Pb3PdO4 (I4/mmm)

This crystal was modelled from Ba3PtO4 (I4/mmm) by replacing Pt by Pd, then replacing Ba by Pb.

r2SCAN: meta-GGA DFT (VASP), gave the structure
PBEsol: plane-wave DFT (GPAW), relaxed for itself
MACE-MPA-0: machine-learned potential, relaxed for itself
TASK: meta-GGA DFT (VASP), at the r2SCAN geometry

Computing times, on virtual CPUs of a shared Intel Xeon server
Method | k-points | One run
r2SCAN (VASP) | 8×8×8 | not given
PBEsol (GPAW) | 8×8×8 | 2.6 min on 4 CPUs
TASK (VASP) | 8×8×8 | not given
HSE06 (VASP) | 8×8×8 | not given
MACE-MPA-0 | n/a | under 1 s on 1 CPU
PBEsol+DMFT (w2dynamics) | 8×8×8 | not given
One run is the wall time to compute the 8-atom cell from scratch, at fixed geometry with those k-points, plus any analysis of its bands, orbitals and charges, which differs between methods. HSE06 (VASP) takes its exact exchange from every second k-point along each axis. DMFT's k-points and times are for primitive cells, which can have fewer atoms, and one run covers its bands and all the iterations of its loop.

A machine-learned potential finds that this structure, once disturbed, distorts and gains at least 116 meV per atom. Spin-orbit coupling is left out of the properties listed below, though the crystal holds Pb. Optical values are for the mean permittivity over polarisations, from direct transitions, broadened by 0.1 eV or more, and lack excitons, local fields and phonons. They have a k-mesh of their own, which can leave them a few per cent off. The onset of absorption is not the band gap. In tests on known crystals, it was typically 23% too low in PBEsol and 8% too low in r2SCAN. They have a k-mesh of their own (12×12×12), which can leave them a few per cent off. In tests on known crystals, the index and extinction at 193 nm were typically 0.1 off, and at times 0.6. A method whose gap is too narrow can find absorption in a crystal that is really transparent at that wavelength. TASK is a meta-GGA for band gaps, whose exchange depends strongly on the kinetic energy density, with LDA correlation.

data_Pb3PdO4
_symmetry_space_group_name_H-M 'I4/mmm'
_symmetry_Int_Tables_number 139
_cell_length_a 6.201
_cell_length_b 6.201
_cell_length_c 6.682
_cell_angle_alpha 90
_cell_angle_beta 90
_cell_angle_gamma 90
loop_
_atom_site_label
_atom_site_fract_x
_atom_site_fract_y
_atom_site_fract_z
O1 0.2694 0.2694 0
Pb1 0 0 0
Pb2 0 0.5 0.25
Pd1 0 0 0.5

At 0 K, MACE-MPA-0 finds it unstable, with imaginary vibration at the zone centre (down to 155i cm⁻¹).

Property | r2SCAN | PBEsol | MACE-MPA-0 | TASK
Band gap (eV) | 0.00 | 0.00 | n/a | 0.10
Formation energy (eV/atom) | −0.885 | −0.765 | −0.867 | n/a
Volume per atom (Å³) | 16.06 | 15.67 | 16.80 | n/a
Onset of strong absorption (10 per μm), in eV | n/a | n/a | n/a | 1.88
Reflectance at 589 nm (%) | 40.7 | 41.3 | n/a | 37.0
Refractive index at 589 nm | 3.94 | 3.77 | n/a | 3.92
Extinction coefficient at 193 nm | 1.81 | 2.10 | n/a | 1.67

It has no band gap in r2SCAN, and the states at the Fermi level are mainly O p and Pd d. Dynamical mean-field theory (PBEsol+DMFT in w2dynamics; U = 5.2 eV and J = 0.7 eV on Pd d; a static U of 8 eV on O p) describes the paramagnet at 600 K. Such results depend on U and J, and a gap is typically 0.6 eV off. The paramagnet is an insulator, whose states are 23% Pd d just below the gap and 18% just above. It has a gap of about 0.8 eV and no large unscreened d moment.